Relaxed structures: MoAlN2

In MoAlN2, every Al atom was replaced by Si or Ga. Each began in the structure of MoAlN2, and the atoms and the lattice relaxed within its symmetry.

MoAlN2 (P3m1), relaxed in OFR2 (VASP):
{"group": "P3m1", "cell": {"a": 2.99, "c": 5.746}, "sites": [["Al", "1a", 0, 0, 0.9991], ["Mo", "1c", "2/3", "1/3", 0.4687], ["N", "1a", 0, 0, 0.6706], ["N", "1c", "2/3", "1/3", 0.112]]}

MoAlN2 (P3m1), relaxed in LAK (VASP):
{"group": "P3m1", "cell": {"a": 3.015, "c": 5.773}, "sites": [["Al", "1a", 0, 0, 0.0005], ["Mo", "1c", "2/3", "1/3", 0.4685], ["N", "1a", 0, 0, 0.6735], ["N", "1c", "2/3", "1/3", 0.1079]]}

MoSiN2 (P3m1), relaxed in r2SCAN (our DFT code):
{"group": "P3m1", "cell": {"a": 2.878, "c": 5.805}, "sites": [["Mo", "1c", "2/3", "1/3", 0.4768], ["N", "1a", 0, 0, 0.6962], ["N", "1c", "2/3", "1/3", 0.0882], ["Si", "1a", 0, 0, 0.9893]]}

MoSiN2 (P3m1), relaxed in PBEsol (our DFT code):
{"group": "P3m1", "cell": {"a": 2.873, "c": 5.771}, "sites": [["Mo", "1c", "2/3", "1/3", 0.4753], ["N", "1a", 0, 0, 0.6934], ["N", "1c", "2/3", "1/3", 0.0921], ["Si", "1a", 0, 0, 0.9896]]}

MoSiN2 (P3m1), relaxed in LDA (VASP):
{"group": "P3m1", "cell": {"a": 2.861, "c": 5.741}, "sites": [["Mo", "1c", "2/3", "1/3", 0.475], ["N", "1a", 0, 0, 0.6933], ["N", "1c", "2/3", "1/3", 0.0921], ["Si", "1a", 0, 0, 0.99]]}

MoSiN2 (P3m1), relaxed in OFR2 (VASP):
{"group": "P3m1", "cell": {"a": 2.878, "c": 5.814}, "sites": [["Mo", "1c", "2/3", "1/3", 0.4759], ["N", "1a", 0, 0, 0.6943], ["N", "1c", "2/3", "1/3", 0.0915], ["Si", "1a", 0, 0, 0.9887]]}

MoGaN2 (P3m1), relaxed in PBEsol (our DFT code):
{"group": "P3m1", "cell": {"a": 3.017, "c": 5.832}, "sites": [["Ga", "1a", 0, 0, 0.9938], ["Mo", "1c", "2/3", "1/3", 0.4704], ["N", "1a", 0, 0, 0.6618], ["N", "1c", "2/3", "1/3", 0.1245]]}

MoGaN2 (P3m1), relaxed in LDA (VASP):
{"group": "P3m1", "cell": {"a": 2.996, "c": 5.796}, "sites": [["Ga", "1a", 0, 0, 0.9937], ["Mo", "1c", "2/3", "1/3", 0.4703], ["N", "1a", 0, 0, 0.663], ["N", "1c", "2/3", "1/3", 0.1234]]}

MoGaN2 (P3m1), relaxed in OFR2 (VASP):
{"group": "P3m1", "cell": {"a": 3.022, "c": 5.85}, "sites": [["Ga", "1a", 0, 0, 0.9939], ["Mo", "1c", "2/3", "1/3", 0.4701], ["N", "1a", 0, 0, 0.6632], ["N", "1c", "2/3", "1/3", 0.1232]]}

MoGaN2 (P3m1), relaxed in LAK (VASP):
{"group": "P3m1", "cell": {"a": 3.077, "c": 5.881}, "sites": [["Ga", "1a", 0, 0, 0.9958], ["Mo", "1c", "2/3", "1/3", 0.471], ["N", "1a", 0, 0, 0.663], ["N", "1c", "2/3", "1/3", 0.1205]]}

MoSiN2 (P3m1), held on the lattice of MoAlN2, relaxed in r2SCAN (our DFT code):
{"group": "P3m1", "cell": {"a": 2.994, "c": 5.734}, "sites": [["Mo", "1c", "2/3", "1/3", 0.4775], ["N", "1a", 0, 0, 0.6946], ["N", "1c", "2/3", "1/3", 0.0839], ["Si", "1a", 0, 0, 0.9944]]}

MoSiN2 (P3m1), held on the lattice of MoAlN2, relaxed in PBEsol (our DFT code):
{"group": "P3m1", "cell": {"a": 2.986, "c": 5.72}, "sites": [["Mo", "1c", "2/3", "1/3", 0.4769], ["N", "1a", 0, 0, 0.692], ["N", "1c", "2/3", "1/3", 0.0871], ["Si", "1a", 0, 0, 0.9944]]}

MoSiN2 (P3m1), held on the lattice of MoAlN2, relaxed in LDA (VASP):
{"group": "P3m1", "cell": {"a": 2.969, "c": 5.692}, "sites": [["Mo", "1c", "2/3", "1/3", 0.4766], ["N", "1a", 0, 0, 0.6919], ["N", "1c", "2/3", "1/3", 0.0874], ["Si", "1a", 0, 0, 0.9945]]}

MoSiN2 (P3m1), held on the lattice of MoAlN2, relaxed in OFR2 (VASP):
{"group": "P3m1", "cell": {"a": 2.99, "c": 5.746}, "sites": [["Mo", "1c", "2/3", "1/3", 0.4769], ["N", "1a", 0, 0, 0.6928], ["N", "1c", "2/3", "1/3", 0.0868], ["Si", "1a", 0, 0, 0.9939]]}
